Relaxed structures: HfPtSe4

Biaxial strain was applied to HfPtSe4 in the (100) plane. Positive strain is tensile. Indices refer to the conventional cell of the ordered crystal (P2/m). On the hexagonal axes of the simpler crystal in which Hf and Pt aren't told apart, (100) is of the type {0001}. The atoms and the rest of the lattice relaxed, so that the only stress is the imposed one.

HfPtSe4 (P2/m), -3% biaxial strain in the (100) plane, relaxed in PBE+D3(BJ) (GPAW):
{"group": "P2/m", "cell": {"a": 5.926, "b": 3.631, "c": 6.042, "beta": 92.59}, "sites": [["Hf", "1a", 0, 0, 0], ["Pt", "1e", 0.5, 0.5, 0], ["Se", "2m", 0.347, 0, 0.7417], ["Se", "2n", 0.1788, 0.5, 0.275]]}

HfPtSe4 (P2/m), -1.5% biaxial strain in the (100) plane, relaxed in PBE+D3(BJ) (GPAW):
{"group": "P2/m", "cell": {"a": 5.956, "b": 3.687, "c": 6.02, "beta": 92.26}, "sites": [["Hf", "1a", 0, 0, 0], ["Pt", "1f", 0, 0.5, 0.5], ["Se", "2m", 0.2563, 0, 0.6512], ["Se", "2n", 0.2741, 0.5, 0.1783]]}

HfPtSe4 (P2/m), +1.5% biaxial strain in the (100) plane, relaxed in PBE+D3(BJ) (GPAW):
{"group": "P2/m", "cell": {"a": 5.79, "b": 3.799, "c": 6.203, "beta": 92.15}, "sites": [["Hf", "1a", 0, 0, 0], ["Pt", "1f", 0, 0.5, 0.5], ["Se", "2m", 0.2527, 0, 0.6503], ["Se", "2n", 0.2724, 0.5, 0.1794]]}

HfPtSe4 (P2/m), +3% biaxial strain in the (100) plane, relaxed in PBE+D3(BJ) (GPAW):
{"group": "P2/m", "cell": {"a": 5.699, "b": 3.855, "c": 6.294, "beta": 92.1}, "sites": [["Hf", "1a", 0, 0, 0], ["Pt", "1f", 0, 0.5, 0.5], ["Se", "2m", 0.2512, 0, 0.6501], ["Se", "2n", 0.2719, 0.5, 0.1799]]}

HfPtSe4 (P2/m), +3% biaxial strain in the (100) plane, other dimensions held, relaxed in PBE+D3(BJ) (GPAW):
{"group": "P2/m", "cell": {"a": 5.878, "b": 3.855, "c": 6.295, "beta": 92.26}, "sites": [["Hf", "1a", 0, 0, 0], ["Pt", "1f", 0, 0.5, 0.5], ["Se", "2m", 0.2451, 0, 0.6502], ["Se", "2n", 0.2641, 0.5, 0.1812]]}
